Relaxed structures: YIrAl

The amount of Zn in YIrAl was varied, by putting it in place of one Al atom in cells of 36, 24 and 12 atoms. In each cell the atoms and the lattice relaxed.

Zn substituting for Al in YIrAl (Imma), 8.33% Zn, relaxed in PBEsol (VASP):
36
Lattice="-0.0218 5.6239 -7.2257 0.0214 5.6153 7.2189 7.9122 -2.808 -3.5852" pbc="T T T"
Ir 7.9 0.002 -7.193
Y 5.293 4.22 -6.262
Al 3.946 1.408 -5.408
Al 6.586 1.408 -5.397
Al 1.285 7.023 -5.406
Y 2.636 4.215 -4.571
Y 7.88 -1.404 -4.533
Ir 5.245 -0.001 -3.614
Ir 5.272 2.814 -3.602
Ir 0.015 5.625 -3.595
Ir 5.273 5.618 -3.604
Ir 0.015 8.427 -3.596
Y 2.624 1.409 -2.638
Y 7.909 1.403 -2.621
Y 2.64 7.024 -2.645
Y 7.911 7.029 -2.621
Al 3.976 -1.399 -1.803
Zn 6.597 -1.404 -1.784
Al 1.314 4.215 -1.802
Al 3.956 4.211 -1.793
Al 6.597 4.216 -1.788
Al 1.316 9.837 -1.8
Y 5.282 1.402 -0.955
Y 0.004 7.026 -0.957
Y 5.284 7.028 -0.954
Ir 2.641 0 0.008
Ir 2.618 2.805 0.013
Ir 7.921 2.813 0.028
Ir 2.641 5.62 0.005
Ir 2.663 8.434 -0.004
Y 5.277 4.213 0.967
Al 3.966 1.402 1.81
Al 6.608 1.404 1.825
Al 1.326 7.028 1.802
Y 2.641 4.215 2.654
Ir 5.267 2.812 3.606

Zn substituting for Al in YIrAl (Imma), 12.5% Zn, relaxed in PBEsol (VASP):
{"group": "C2/m", "cell": {"a": 10.569, "b": 11.235, "c": 8.907, "beta": 125.92}, "sites": [["Al", "2a", 0, 0, 0], ["Al", "4f", 0.25, 0.25, 0.5], ["Al", "4h", 0, 0.2505, 0.5], ["Al", "4i", 0.249, 0.5, 0.0015], ["Ir", "8j", 0.246, 0.1246, 0.7474], ["Ir", "8j", 0.2487, 0.3753, 0.7506], ["Y", "4i", 0.0665, 0, 0.3831], ["Y", "4i", 0.0679, 0.5, 0.3823], ["Y", "8j", 0.0667, 0.2503, 0.8842], ["Zn", "2b", 0, 0.5, 0]]}

Zn substituting for Al in YIrAl (Imma), 25% Zn, relaxed in PBEsol (VASP):
12
Lattice="-5.2643 0 -0.0495 0 -5.6175 0 0.0664 0 7.219" pbc="T T T"
Y 0.001 -1.404 0.973
Al -3.932 -4.213 1.768
Zn -1.299 -4.213 1.792
Y -2.6 -1.404 2.612
Ir -5.188 -5.61 3.573
Ir -5.188 -2.816 3.573
Y -2.574 -4.213 4.536
Al -3.898 -1.404 5.377
Al -1.266 -1.404 5.402
Y 0.041 -4.213 6.268
Ir -2.609 -5.61 7.181
Ir -2.609 -2.816 7.181
